Relaxed structures: TaMn2Co3

Films of TaMn2Co3 with (010) faces were cut to different thicknesses. Each has the bulk's composition, and bare surfaces. Indices refer to the conventional cell of the ordered crystal (Cmmm). On the cubic axes of the simpler crystal in which Mn and Ta aren't told apart, (010) is of the type {110}. The in-plane lattice was held at the bulk's, and all atoms relaxed.

TaMn2Co3 (Cmmm), spin-polarized, relaxed in r2SCAN:
{"group": "Cmmm", "cell": {"a": 4.175, "b": 12.504, "c": 5.851}, "sites": [["Co", "4l", 0, 0.5, 0.2562], ["Co", "8n", 0, 0.1672, 0.2517], ["Mn", "2a", 0, 0, 0], ["Mn", "2d", 0, 0, 0.5], ["Mn", "4j", 0, 0.3323, 0.5], ["Ta", "4i", 0, 0.3388, 0]]}

The (010) surface of TaMn2Co3 (Cmmm), 6.2 Å film, spin-polarized, relaxed in PBEsol:
12
Lattice="5.7678 0 0 0 4.1212 0 0 0 17.1488" pbc="T T F"
Ta 0 0 6.517
Mn 2.884 0 6.515
Co 1.429 2.061 6.729
Co 4.339 2.061 6.729
Co 1.429 0 8.574
Co 4.339 0 8.574
Mn 0 2.061 8.574
Mn 2.884 2.061 8.574
Co 1.429 2.061 10.42
Co 4.339 2.061 10.42
Ta 0 0 10.632
Mn 2.884 0 10.634

The (010) surface of TaMn2Co3 (Cmmm), 6.2 Å film, spin-polarized, relaxed in r2SCAN (doubtful):
12
Lattice="5.8502 0 0 0 4.1748 0 0 0 17.1488" pbc="T T F"
Mn 2.925 0 6.502
Ta 0 0 6.561
Co 1.463 2.087 6.579
Co 4.387 2.087 6.579
Co 1.454 0 8.574
Co 4.396 0 8.574
Mn 0 2.087 8.574
Mn 2.925 2.087 8.574
Ta 0 0 10.588
Mn 2.925 0 10.647
Co 1.463 2.087 10.57
Co 4.387 2.087 10.57

The (010) surface of TaMn2Co3 (Cmmm), 12.3 Å film, spin-polarized, relaxed in PBEsol:
24
Lattice="5.7678 0 0 0 4.1212 0 0 0 23.3182" pbc="T T F"
Ta 0 0 6.505
Mn 2.884 0 6.466
Co 1.415 2.061 6.765
Co 4.353 2.061 6.765
Co 1.47 0 8.555
Co 4.298 0 8.555
Mn 0 2.061 8.612
Mn 2.884 2.061 8.594
Ta 0 0 10.551
Mn 2.884 0 10.62
Co 1.487 2.061 10.647
Co 4.28 2.061 10.647
Co 1.487 0 12.671
Co 4.28 0 12.671
Mn 2.884 2.061 12.698
Ta 0 2.061 12.767
Mn 0 0 14.706
Mn 2.884 0 14.724
Co 1.47 2.061 14.764
Co 4.298 2.061 14.764
Co 1.415 0 16.554
Co 4.353 0 16.554
Ta 0 2.061 16.813
Mn 2.884 2.061 16.852

The (010) surface of TaMn2Co3 (Cmmm), 12.3 Å film, spin-polarized, relaxed in r2SCAN:
24
Lattice="5.8502 0 0 0 4.1748 0 0 0 23.3182" pbc="T T F"
Ta 0 0 6.521
Mn 2.925 0 6.458
Co 1.464 2.087 6.544
Co 4.386 2.087 6.544
Co 1.475 0 8.526
Co 4.375 0 8.526
Mn 0 2.087 8.534
Mn 2.925 2.087 8.539
Ta 0 0 10.554
Mn 2.925 0 10.628
Co 1.475 2.087 10.628
Co 4.375 2.087 10.628
Co 1.475 0 12.69
Co 4.375 0 12.69
Mn 2.925 2.087 12.69
Ta 0 2.087 12.764
Mn 0 0 14.784
Mn 2.925 0 14.779
Co 1.475 2.087 14.792
Co 4.375 2.087 14.792
Co 1.464 0 16.774
Co 4.386 0 16.774
Ta 0 2.087 16.797
Mn 2.925 2.087 16.86

The (010) surface of TaMn2Co3 (Cmmm), 18.5 Å film, spin-polarized, relaxed in PBEsol:
36
Lattice="5.7678 0 0 0 4.1212 0 0 0 29.4877" pbc="T T F"
Ta 0 0 6.507
Mn 2.884 0 6.468
Co 1.416 2.061 6.768
Co 4.352 2.061 6.768
Co 1.471 0 8.558
Co 4.297 0 8.558
Mn 0 2.061 8.612
Mn 2.884 2.061 8.594
Ta 0 0 10.556
Mn 2.884 0 10.629
Co 1.486 2.061 10.642
Co 4.281 2.061 10.642
Co 1.478 0 12.69
Co 4.289 0 12.69
Mn 2.884 2.061 12.677
Ta 0 2.061 12.762
Mn 0 0 14.744
Mn 2.884 0 14.744
Co 1.504 2.061 14.744
Co 4.264 2.061 14.744
Ta 0 2.061 16.726
Co 1.478 0 16.798
Co 4.289 0 16.798
Mn 2.884 2.061 16.81
Co 1.486 2.061 18.846
Co 4.281 2.061 18.846
Ta 0 0 18.931
Mn 2.884 0 18.859
Co 1.471 0 20.93
Co 4.297 0 20.93
Mn 0 2.061 20.876
Mn 2.884 2.061 20.894
Co 1.416 2.061 22.72
Co 4.352 2.061 22.72
Ta 0 0 22.98
Mn 2.884 0 23.02

The (010) surface of TaMn2Co3 (Cmmm), 18.5 Å film, spin-polarized, relaxed in r2SCAN:
36
Lattice="5.8502 0 0 0 4.1748 0 0 0 29.4877" pbc="T T F"
Mn 2.925 0 6.42
Ta 0 0 6.485
Co 1.466 2.087 6.499
Co 4.385 2.087 6.499
Co 1.475 0 8.485
Co 4.375 0 8.485
Mn 0 2.087 8.493
Mn 2.925 2.087 8.497
Ta 0 0 10.515
Mn 2.925 0 10.587
Co 1.474 2.087 10.583
Co 4.376 2.087 10.583
Mn 2.925 2.087 12.644
Co 1.473 0 12.651
Co 4.377 0 12.651
Ta 0 2.087 12.729
Mn 0 0 14.744
Mn 2.925 0 14.744
Co 1.5 2.087 14.744
Co 4.35 2.087 14.744
Co 1.473 0 16.837
Co 4.377 0 16.837
Ta 0 2.087 16.758
Mn 2.925 2.087 16.844
Mn 2.925 0 18.901
Co 1.474 2.087 18.905
Co 4.376 2.087 18.905
Ta 0 0 18.973
Co 1.475 0 21.002
Co 4.375 0 21.002
Mn 0 2.087 20.995
Mn 2.925 2.087 20.99
Ta 0 0 23.002
Co 1.466 2.087 22.989
Co 4.385 2.087 22.989
Mn 2.925 0 23.068
